Relaxed structures: Y3Pt2Ni

Films of Y3Pt2Ni were cut with (110) or (101) faces. Each has the bulk's composition, and bare surfaces. Indices refer to the conventional cell of the ordered crystal (P4/mmm). On the cubic axes of the simpler crystal in which Ni and Pt aren't told apart, (110) is of the type {110} and (101) is of the type {310}. The in-plane lattice was held at the bulk's, and all atoms relaxed.

Y3Pt2Ni (P4/mmm), relaxed in PBEsol:
{"group": "P4/mmm", "cell": {"a": 3.416, "c": 10.253}, "sites": [["Ni", "1d", 0.5, 0.5, 0.5], ["Pt", "2h", 0.5, 0.5, 0.1698], ["Y", "1a", 0, 0, 0], ["Y", "2g", 0, 0, 0.3391]]}

Y3Pt2Ni (P4/mmm), relaxed in r2SCAN+rVV10:
{"group": "P4/mmm", "cell": {"a": 3.434, "c": 10.308}, "sites": [["Ni", "1d", 0.5, 0.5, 0.5], ["Pt", "2h", 0.5, 0.5, 0.1698], ["Y", "1a", 0, 0, 0], ["Y", "2g", 0, 0, 0.3391]]}

The (110) surface of Y3Pt2Ni (P4/mmm), 12.1 Å film, relaxed in r2SCAN:
30
Lattice="10.3476 0 0 0 4.8772 0 0 0 22.6606" pbc="T T F"
Y 0 2.439 6.367
Y 3.463 2.439 6.436
Y 6.885 2.439 6.436
Pt 1.748 0 6.65
Pt 8.599 0 6.65
Ni 5.174 0 6.831
Ni 5.174 2.439 8.685
Pt 1.731 2.439 8.804
Pt 8.616 2.439 8.804
Y 0 0 8.892
Y 3.49 0 8.917
Y 6.857 0 8.917
Pt 1.75 0 11.33
Ni 5.174 0 11.33
Pt 8.598 0 11.33
Y 0 2.439 11.33
Y 3.493 2.439 11.33
Y 6.855 2.439 11.33
Y 3.49 0 13.743
Y 6.857 0 13.743
Y 0 0 13.769
Pt 1.731 2.439 13.856
Pt 8.616 2.439 13.856
Ni 5.174 2.439 13.976
Ni 5.174 0 15.829
Pt 1.748 0 16.01
Pt 8.599 0 16.01
Y 3.463 2.439 16.225
Y 6.885 2.439 16.225
Y 0 2.439 16.293

The (110) surface of Y3Pt2Ni (P4/mmm), 12.1 Å film, relaxed in PBEsol:
30
Lattice="10.253 0 0 0 4.8303 0 0 0 22.6606" pbc="T T F"
Y 0 2.415 6.401
Y 3.431 2.415 6.476
Y 6.822 2.415 6.476
Pt 1.732 0 6.699
Pt 8.521 0 6.699
Ni 5.126 0 6.87
Ni 5.126 2.415 8.691
Pt 1.712 2.415 8.822
Pt 8.541 2.415 8.822
Y 0 0 8.917
Y 3.462 0 8.941
Y 6.791 0 8.941
Pt 1.734 0 11.33
Ni 5.126 0 11.33
Pt 8.519 0 11.33
Y 0 2.415 11.33
Y 3.464 2.415 11.33
Y 6.789 2.415 11.33
Y 0 0 13.743
Y 3.462 0 13.72
Y 6.791 0 13.72
Pt 1.712 2.415 13.839
Pt 8.541 2.415 13.839
Ni 5.126 2.415 13.969
Ni 5.126 0 15.791
Pt 1.732 0 15.962
Pt 8.521 0 15.962
Y 3.431 2.415 16.185
Y 6.822 2.415 16.185
Y 0 2.415 16.26

The (110) surface of Y3Pt2Ni (P4/mmm), 12.1 Å film, relaxed in r2SCAN+rVV10:
30
Lattice="10.3074 0 0 0 4.8558 0 0 0 22.6606" pbc="T T F"
Y 0 2.428 6.374
Y 3.451 2.428 6.443
Y 6.856 2.428 6.443
Pt 1.741 0 6.671
Pt 8.567 0 6.671
Ni 5.154 0 6.844
Ni 5.154 2.428 8.7
Pt 1.725 2.428 8.817
Pt 8.582 2.428 8.817
Y 0 0 8.904
Y 3.48 0 8.929
Y 6.828 0 8.929
Pt 1.741 0 11.33
Ni 5.154 0 11.33
Pt 8.567 0 11.33
Y 0 2.428 11.33
Y 3.482 2.428 11.33
Y 6.825 2.428 11.33
Y 3.48 0 13.732
Y 6.828 0 13.732
Y 0 0 13.756
Pt 1.725 2.428 13.844
Pt 8.582 2.428 13.844
Ni 5.154 2.428 13.961
Ni 5.154 0 15.817
Pt 1.741 0 15.989
Pt 8.567 0 15.989
Y 3.451 2.428 16.218
Y 6.856 2.428 16.218
Y 0 2.428 16.286

The (101) surface of Y3Pt2Ni (P4/mmm), 13.0 Å film, relaxed in r2SCAN:
24
Lattice="10.9071 0 0 0 3.4487 0 0 0 24.9192" pbc="T T F"
Pt 0.477 1.724 6.302
Y 5.853 0 6.759
Y 9.509 0 7.42
Y 2.035 0 7.99
Ni 4.372 1.724 8.143
Pt 7.298 1.724 8.543
Pt 10.88 1.724 9.507
Y 5.187 0 10.114
Ni 2.855 1.724 10.121
Y 8.621 0 10.709
Y 1.164 0 11.52
Pt 6.595 1.724 12.138
Pt 9.772 1.724 12.781
Y 4.296 0 13.399
Y 7.745 0 14.21
Y 0.273 0 14.805
Ni 2.604 1.724 14.798
Pt 5.487 1.724 15.413
Pt 9.069 1.724 16.377
Ni 1.087 1.724 16.776
Y 3.425 0 16.929
Y 6.858 0 17.5
Y 10.514 0 18.161
Pt 4.982 1.724 18.617

The (101) surface of Y3Pt2Ni (P4/mmm), 13.0 Å film, relaxed in PBEsol:
24
Lattice="10.8069 0 0 0 3.4155 0 0 0 24.9192" pbc="T T F"
Pt 0.489 1.708 6.408
Y 5.793 0 6.793
Y 9.414 0 7.476
Y 2.024 0 8.083
Ni 4.339 1.708 8.176
Pt 7.212 1.708 8.586
Pt 10.777 1.708 9.549
Y 5.14 0 10.124
Ni 2.837 1.708 10.203
Y 8.54 0 10.723
Y 1.152 0 11.571
Pt 6.539 1.708 12.145
Pt 9.677 1.708 12.774
Y 4.258 0 13.348
Y 7.677 0 14.196
Ni 2.572 1.708 14.717
Y 0.269 0 14.795
Pt 5.439 1.708 15.37
Pt 9.005 1.708 16.334
Ni 1.071 1.708 16.743
Y 3.385 0 16.836
Y 6.802 0 17.443
Y 10.424 0 18.126
Pt 4.921 1.708 18.511

The (101) surface of Y3Pt2Ni (P4/mmm), 13.0 Å film, relaxed in r2SCAN+rVV10:
24
Lattice="10.8643 0 0 0 3.4336 0 0 0 24.9192" pbc="T T F"
Pt 0.488 1.717 6.34
Y 5.82 0 6.765
Y 9.468 0 7.435
Y 2.027 0 8.035
Ni 4.351 1.717 8.16
Pt 7.264 1.717 8.559
Pt 10.829 1.717 9.534
Y 5.174 0 10.118
Ni 2.856 1.717 10.171
Y 8.588 0 10.713
Y 1.162 0 11.554
Pt 6.572 1.717 12.14
Pt 9.731 1.717 12.779
Y 4.276 0 13.366
Y 7.715 0 14.206
Ni 2.583 1.717 14.748
Y 0.265 0 14.801
Pt 5.474 1.717 15.385
Pt 9.038 1.717 16.36
Ni 1.087 1.717 16.759
Y 3.411 0 16.885
Y 6.835 0 17.484
Y 10.482 0 18.154
Pt 4.95 1.717 18.579
